Relaxed structures: WSSe

In WSSe, every W atom was replaced by Nb or Mo. Each began in the structure of WSSe, and the atoms and the lattice relaxed within its symmetry.

WSSe (R3m), relaxed in PBE+D3(BJ) (VASP):
{"group": "R3m", "cell": {"a": 3.22, "c": 18.623}, "sites": [["S", "3a", 0, 0, 0.4198], ["Se", "3a", 0, 0, 0.2449], ["W", "3a", 0, 0, 0.0039]]}

NbSSe (R3m), relaxed in PBE+D3(BJ) (VASP):
{"group": "R3m", "cell": {"a": 3.359, "c": 18.251}, "sites": [["Nb", "3a", 0, 0, 0.0047], ["S", "3a", 0, 0, 0.421], ["Se", "3a", 0, 0, 0.2431]]}
